Relaxed structures: Al4CO4

Films of Al4CO4 were cut with (010) or (110) faces. Each has the bulk's composition, and bare surfaces. The in-plane lattice was held at the bulk's, and all atoms relaxed.

The (010) surface of Al4CO4 (Cmc21), 8.6 Å film, relaxed in r2SCAN (VASP):
36
Lattice="5.7352 0 0 0 9.0901 0 0 0 20.5801" pbc="T T F"
O 1.44 2.952 6.568
O 4.295 2.952 6.568
O 2.868 5.59 6.588
Al 0 7.013 6.881
Al 2.868 2.161 7.03
Al 1.61 4.529 7.255
Al 4.125 4.529 7.255
O 0 8.57 7.597
C 0 5.455 7.817
C 2.868 1.015 8.595
O 2.868 4.037 8.631
Al 1.331 9.067 8.862
Al 4.404 9.067 8.862
Al 0 6.418 9.527
O 0 0.771 9.724
Al 2.868 2.656 9.746
O 1.456 7.47 9.716
O 4.279 7.47 9.716
Al 2.868 7.201 10.834
O 1.456 2.924 10.864
O 4.279 2.924 10.864
O 0 5.316 10.856
Al 0 1.873 11.053
Al 1.331 4.522 11.718
Al 4.404 4.522 11.718
O 2.868 8.582 11.949
C 2.868 5.56 11.985
C 0 0.91 12.763
O 0 4.025 12.983
Al 1.61 9.074 13.325
Al 4.125 9.074 13.325
Al 2.868 6.706 13.55
Al 0 2.468 13.699
O 2.868 1.045 13.992
O 1.44 7.497 14.012
O 4.295 7.497 14.012

The (010) surface of Al4CO4 (Cmc21), 8.6 Å film, relaxed in PBEsol (Quantum ESPRESSO):
36
Lattice="5.765 0 0 0 9.1259 0 0 0 20.5801" pbc="T T F"
O 1.44 2.964 6.554
O 4.325 2.964 6.554
O 2.882 5.621 6.583
Al 0 7.038 6.877
Al 2.882 2.185 7.028
Al 1.62 4.548 7.247
Al 4.145 4.548 7.247
O 0 8.612 7.581
C 0 5.47 7.812
C 2.882 1.021 8.592
O 2.882 4.052 8.633
Al 1.342 9.101 8.856
Al 4.423 9.101 8.856
Al 0 6.442 9.521
O 0 0.773 9.72
Al 2.882 2.658 9.748
O 1.466 7.494 9.708
O 4.299 7.494 9.708
Al 2.882 7.221 10.832
O 1.466 2.931 10.873
O 4.299 2.931 10.873
O 0 5.336 10.86
Al 0 1.879 11.059
Al 1.342 4.538 11.724
Al 4.423 4.538 11.724
O 2.882 8.615 11.947
C 2.882 5.584 11.988
C 0 0.907 12.768
O 0 4.049 12.999
Al 1.62 9.111 13.333
Al 4.145 9.111 13.333
Al 2.882 6.748 13.552
Al 0 2.475 13.703
O 2.882 1.058 13.997
O 1.44 7.527 14.026
O 4.325 7.527 14.026

The (110) surface of Al4CO4 (Cmc21), 9.6 Å film, relaxed in r2SCAN (VASP):
36
Lattice="5.1406 0 0 0 9.0901 0 0 0 21.9974" pbc="T T F"
Al 0.358 7.133 6.919
O 3.786 7.543 6.904
Al 2.902 8.997 6.957
C 1.311 5.607 7.101
O 1.196 8.715 7.169
O 4.884 2.82 7.736
Al 0.262 4.416 8.124
Al 2.696 6.315 8.127
O 3.055 0.862 8.345
O 3.928 5.315 8.79
Al 1.582 0.061 9.07
Al 4.267 1.958 9.091
O 2.308 7.547 9.477
O 0.568 4.083 10.033
C 0.491 1.076 10.173
O 3.167 2.946 10.171
Al 3.998 4.551 10.396
Al 1.47 2.688 10.71
Al 2.387 7.233 11.287
Al 5 0.005 11.601
C 3.367 5.621 11.824
O 0.691 7.491 11.826
O 3.289 8.628 11.965
O 1.55 3.002 12.521
Al 2.275 4.606 12.927
Al 4.732 6.503 12.906
O 5.071 0.77 13.207
O 0.803 5.407 13.652
Al 1.162 1.77 13.87
Al 3.596 8.961 13.874
O 4.114 7.365 14.261
O 2.661 4.17 14.829
C 2.546 1.062 14.897
Al 0.956 4.452 15.04
Al 3.5 2.588 15.079
O 0.071 2.998 15.093

The (110) surface of Al4CO4 (Cmc21), 9.6 Å film, relaxed in PBEsol (Quantum ESPRESSO):
36
Lattice="5.1588 0 0 0 9.1259 0 0 0 21.9974" pbc="T T F"
Al 0.362 7.171 6.915
O 3.795 7.564 6.895
Al 2.925 9.056 6.903
C 1.32 5.634 7.103
O 1.206 8.754 7.156
O 4.92 2.826 7.715
Al 0.275 4.423 8.128
Al 2.726 6.361 8.117
O 3.078 0.86 8.33
O 3.954 5.337 8.782
Al 1.6 0.058 9.054
Al 4.296 1.963 9.08
O 2.316 7.57 9.476
O 0.576 4.1 10.035
C 0.503 1.076 10.167
O 3.185 2.951 10.167
Al 4.01 4.565 10.4
Al 1.481 2.689 10.706
Al 2.391 7.252 11.291
Al 5.02 0.002 11.597
C 3.369 5.639 11.83
O 0.686 7.514 11.83
O 3.295 8.663 11.963
O 1.555 3.007 12.521
Al 2.271 4.621 12.944
Al 4.734 6.526 12.918
O 5.076 0.774 13.215
O 0.793 5.423 13.667
Al 1.146 1.798 13.88
Al 3.596 8.986 13.869
O 4.11 7.388 14.282
O 2.665 4.191 14.842
C 2.551 1.071 14.895
Al 3.51 2.608 15.082
O 0.076 3.001 15.102
Al 0.946 4.493 15.095
